Relaxed structures: Pt5NiGe2Si2

Biaxial strain was applied to Pt5NiGe2Si2 in the (001) plane. Positive strain is tensile. Indices refer to the conventional cell of the ordered crystal (Cm). The atoms and the rest of the lattice relaxed, so that the only stress is the imposed one.

Pt5NiGe2Si2 (Cm), -1% biaxial strain in the (001) plane, relaxed in LDA (Quantum ESPRESSO):
{"group": "Cm", "cell": {"a": 11.807, "b": 3.295, "c": 7.425, "beta": 90.29}, "sites": [["Ge", "2a", 0.2442, 0, 0.2476], ["Ge", "2a", 0.4983, 0, 0.5221], ["Ni", "2a", 0.4642, 0.5, 0.7544], ["Pt", "2a", 0.0345, 0, 0.246], ["Pt", "2a", 0.1547, 0, 0.9349], ["Pt", "2a", 0.1595, 0, 0.5643], ["Pt", "2a", 0.3419, 0.5, 0.4526], ["Pt", "2a", 0.3441, 0.5, 0.0421], ["Si", "2a", 0.2602, 0.5, 0.749], ["Si", "2a", 0.4983, 0, 0.987]]}

Pt5NiGe2Si2 (Cm), -2% biaxial strain in the (001) plane, relaxed in LDA (Quantum ESPRESSO):
{"group": "Cm", "cell": {"a": 11.688, "b": 3.261, "c": 7.502, "beta": 90.26}, "sites": [["Ge", "2a", 0.2446, 0, 0.2475], ["Ge", "2a", 0.4981, 0, 0.5228], ["Ni", "2a", 0.4633, 0.5, 0.7541], ["Pt", "2a", 0.035, 0, 0.2462], ["Pt", "2a", 0.1545, 0, 0.9348], ["Pt", "2a", 0.1595, 0, 0.565], ["Pt", "2a", 0.3417, 0.5, 0.4528], ["Pt", "2a", 0.344, 0.5, 0.0413], ["Si", "2a", 0.261, 0.5, 0.7491], ["Si", "2a", 0.4983, 0, 0.9866]]}

Pt5NiGe2Si2 (Cm), -3% biaxial strain in the (001) plane, relaxed in LDA (Quantum ESPRESSO):
{"group": "Cm", "cell": {"a": 11.569, "b": 3.228, "c": 7.585, "beta": 90.22}, "sites": [["Ge", "2a", 0.2452, 0, 0.2472], ["Ge", "2a", 0.4978, 0, 0.5235], ["Ni", "2a", 0.4627, 0.5, 0.7539], ["Pt", "2a", 0.0354, 0, 0.2464], ["Pt", "2a", 0.1543, 0, 0.9348], ["Pt", "2a", 0.1593, 0, 0.5655], ["Pt", "2a", 0.3413, 0.5, 0.4531], ["Pt", "2a", 0.3439, 0.5, 0.0403], ["Si", "2a", 0.2617, 0.5, 0.7491], ["Si", "2a", 0.4982, 0, 0.9863]]}

Pt5NiGe2Si2 (Cm), -3% biaxial strain in the (001) plane, other dimensions held, relaxed in LDA (Quantum ESPRESSO):
{"group": "Cm", "cell": {"a": 11.569, "b": 3.228, "c": 7.352, "beta": 90.31}, "sites": [["Ge", "2a", 0.244, 0, 0.2474], ["Ge", "2a", 0.4982, 0, 0.5241], ["Ni", "2a", 0.4633, 0.5, 0.7542], ["Pt", "2a", 0.0347, 0, 0.2467], ["Pt", "2a", 0.1549, 0, 0.935], ["Pt", "2a", 0.1597, 0, 0.5643], ["Pt", "2a", 0.3416, 0.5, 0.4516], ["Pt", "2a", 0.3436, 0.5, 0.043], ["Si", "2a", 0.2617, 0.5, 0.7492], ["Si", "2a", 0.4982, 0, 0.9845]]}
